Relaxed structures: Cs2IrFCl5

One point defect at a time was put into Cs2IrFCl5: Cl vacancy (site 1 of 2); Cl vacancy (site 2 of 2); F interstitial. The perfect cell has 36 atoms. Its lattice was held, and the atoms relaxed.

Cs2IrFCl5 (I4mm), spin-polarized, relaxed in PBEsol:
{"group": "I4mm", "cell": {"a": 7.104, "c": 10.085}, "sites": [["Cl", "2a", 0, 0, 0.0196], ["Cl", "8c", 0.2307, 0.2307, 0.2513], ["Cs", "4b", 0, 0.5, 0.0005], ["F", "2a", 0, 0, 0.4409], ["Ir", "2a", 0, 0, 0.2466]]}

A neutral Cl vacancy (site 1 of 2) in Cs2IrFCl5 (I4mm), 36-atom cell, spin-polarized, relaxed in r2SCAN:
{"group": "I4mm", "cell": {"a": 10.222, "c": 20.351}, "sites": [["Cl", "2a", 0, 0, 0.9924], ["Cl", "4b", 0, 0.5, 0.2389], ["Cl", "8d", 0, 0.2278, 0.3754], ["Cl", "8d", 0, 0.2289, 0.8762], ["Cl", "8d", 0, 0.2691, 0.623], ["Cl", "8d", 0, 0.2728, 0.1239], ["Cs", "8c", 0.2449, 0.2449, 0.7506], ["Cs", "8c", 0.2475, 0.2475, 0.9999], ["F", "2a", 0, 0, 0.2752], ["F", "2a", 0, 0, 0.7824], ["F", "4b", 0, 0.5, 0.0297], ["Ir", "2a", 0, 0, 0.3696], ["Ir", "2a", 0, 0, 0.8788], ["Ir", "4b", 0, 0.5, 0.1257]]}

A neutral Cl vacancy (site 1 of 2) in Cs2IrFCl5 (I4mm), 36-atom cell, spin-polarized, relaxed in PBEsol:
{"group": "I4mm", "cell": {"a": 10.046, "c": 20.17}, "sites": [["Cl", "2a", 0, 0, 0.9909], ["Cl", "4b", 0, 0.5, 0.2398], ["Cl", "8d", 0, 0.2294, 0.3769], ["Cl", "8d", 0, 0.2309, 0.8749], ["Cl", "8d", 0, 0.2686, 0.6232], ["Cl", "8d", 0, 0.2691, 0.1247], ["Cs", "8c", 0.2446, 0.2446, 0.0009], ["Cs", "8c", 0.2467, 0.2467, 0.7499], ["F", "2a", 0, 0, 0.275], ["F", "2a", 0, 0, 0.7794], ["F", "4b", 0, 0.5, 0.0288], ["Ir", "2a", 0, 0, 0.3697], ["Ir", "2a", 0, 0, 0.8769], ["Ir", "4b", 0, 0.5, 0.1262]]}

A neutral Cl vacancy (site 2 of 2) in Cs2IrFCl5 (I4mm), 36-atom cell, spin-polarized, relaxed in r2SCAN:
35
Lattice="7.228 -7.228 0 7.228 7.228 0 -7.228 0 10.1755" pbc="T T T"
Cs 3.569 -0.055 0.088
Cs 7.283 3.659 0.088
F 3.583 -3.583 0.642
F 3.64 3.588 0.606
Cl 5.279 -5.279 2.525
Cl 5.255 -1.968 2.54
Cl 9.18 -1.952 2.477
Cl 5.288 1.94 2.537
Cl 1.973 1.971 2.517
Cl 9.196 1.974 2.54
Cl 5.257 5.255 2.517
Ir 3.613 -3.613 2.603
Cl 1.943 -1.943 2.597
Ir 3.62 3.608 2.562
Cl 3.641 -3.641 4.913
Cl 3.606 3.622 4.871
Cs 7.254 -3.522 5.004
Cs 10.75 -0.026 5.004
Cs 3.63 0.004 5.073
Cs 7.224 3.598 5.073
F 7.301 -0.073 5.714
F -0.046 0.046 5.674
Cl 1.711 -5.597 7.63
Cl 5.597 -1.711 7.63
Cl -1.702 -1.567 7.587
Cl 1.625 -1.625 7.598
Ir 0.039 -0.039 7.644
Cl 5.626 1.602 7.582
Cl 1.567 1.702 7.587
Ir 7.269 -0.041 7.675
Cl 1.685 5.543 7.656
Cl 7.233 -0.005 9.98
Cl -0.051 0.051 9.951
Cs -0.026 -3.617 10.172
Cs 3.617 0.026 10.172

A neutral Cl vacancy (site 2 of 2) in Cs2IrFCl5 (I4mm), 36-atom cell, spin-polarized, relaxed in PBEsol:
35
Lattice="7.1039 -7.1039 0 7.1039 7.1039 0 -7.1039 0 10.0852" pbc="T T T"
Cs 7.045 -3.566 0.001
Cs 10.67 0.059 0.001
Cs 3.496 -0.087 0.094
Cs 7.191 3.608 0.094
F 3.584 3.52 0.548
F 3.52 -3.52 0.634
Cl 9.023 -1.919 2.425
Cl 5.189 -5.189 2.527
Cl 5.189 -1.907 2.541
Cl 1.914 1.91 2.48
Cl 5.202 1.902 2.489
Cl 9.011 1.915 2.541
Ir 3.56 3.543 2.511
Cl 5.194 5.19 2.48
Ir 3.549 -3.549 2.604
Cl 1.906 -1.906 2.605
Cl 3.544 3.559 4.807
Cl 3.579 -3.579 4.901
Cs 7.146 -3.447 4.955
Cs 3.593 0.023 5.026
Cs 10.551 -0.042 4.955
Cs 7.081 3.511 5.026
F 7.173 -0.069 5.642
F -0.073 0.073 5.619
Cl -1.69 -1.552 7.526
Cl 1.611 -1.611 7.525
Cl 5.5 1.603 7.528
Cl 1.552 1.69 7.526
Cl 1.685 -5.499 7.567
Cl 5.499 -1.685 7.567
Ir 0.037 -0.037 7.58
Ir 7.143 -0.039 7.609
Cl 1.681 5.423 7.592
Cl -0.041 0.041 9.864
Cl 7.107 -0.003 9.9

A neutral F interstitial in Cs2IrFCl5 (I4mm), 36-atom cell, spin-polarized, relaxed in r2SCAN:
37
Lattice="7.228 -7.228 0 7.228 7.228 0 -7.228 0 10.1755" pbc="T T T"
Cs 3.692 -0.455 0.015
Cs 7.339 3.511 0.048
F 3.95 3.815 0.514
F 3.71 -3.706 0.605
Cl 2.192 2.005 2.013
F 2.323 -2.367 2.444
Cl 5.379 1.876 2.43
Cl 5.313 -5.363 2.539
Cl 5.35 -2.064 2.541
Cl 9.246 -2.044 2.464
Cl 9.234 1.854 2.504
Ir 3.724 3.555 2.48
Ir 3.697 -3.746 2.56
Cl 5.346 5.213 2.578
Cl 1.149 0.796 3.685
Cl 3.589 3.392 4.776
Cl 3.612 -3.701 4.854
Cs 7.262 3.55 5.006
Cs 7.256 -3.497 5.135
Cs 4.051 -0.142 5.146
Cs 3.592 7.062 5.067
F -0.152 -0.315 5.636
F 7.248 -0.174 5.793
Cl 1.645 1.479 7.431
Cl 1.646 -1.792 7.524
Cl -1.65 1.474 7.54
Cl 1.703 -5.71 7.644
Cl -1.69 -1.841 7.608
Ir -0.017 -0.17 7.578
Cl 5.644 1.551 7.688
Cl 1.723 5.433 7.681
Cl 5.657 -1.777 7.765
Ir 7.298 -0.121 7.752
Cl 0.058 -0.098 9.873
Cs -0.134 -3.638 10.095
Cl 0.099 7.149 10.052
Cs 3.636 -0.155 10.163

A neutral F interstitial in Cs2IrFCl5 (I4mm), 36-atom cell, spin-polarized, relaxed in PBEsol:
37
Lattice="7.1039 -7.1039 0 7.1039 7.1039 0 -7.1039 0 10.0852" pbc="T T T"
Cs 7.222 3.462 0.043
F 3.588 -3.659 0.532
F 3.792 3.677 0.533
Cl 2.083 1.885 2.131
F 2.223 -2.332 2.404
Cl 5.231 -2.019 2.442
Cl 5.279 1.825 2.439
Cl 5.242 -5.28 2.46
Ir 3.617 -3.694 2.489
Cl 9.06 -2.016 2.485
Cl 9.069 1.783 2.472
Ir 3.629 3.467 2.503
Cl 5.246 5.114 2.555
Cl 1.065 0.798 3.877
Cl 3.57 -3.644 4.773
Cl 3.533 3.339 4.786
Cs 7.162 3.499 4.97
Cs 3.576 6.964 5.03
Cs 7.094 -3.358 5.102
Cs 4.012 -0.162 5.107
F -0.154 -0.335 5.535
F 7.121 -0.179 5.696
Cl 1.636 1.466 7.334
Cl 1.707 -5.58 7.548
Cl 1.67 -1.776 7.453
Ir 0.01 -0.161 7.501
Cl -1.615 1.484 7.464
Cl -1.636 -1.817 7.561
Cl 5.547 1.536 7.616
Cl 1.712 5.349 7.605
Cl 5.542 -1.761 7.715
Ir 7.18 -0.11 7.672
Cl 0.073 -0.085 9.788
Cs -0.017 -3.577 9.977
Cs -3.449 -0.316 10.03
Cl 0.119 7.047 9.961
Cs 3.578 -0.18 10.063
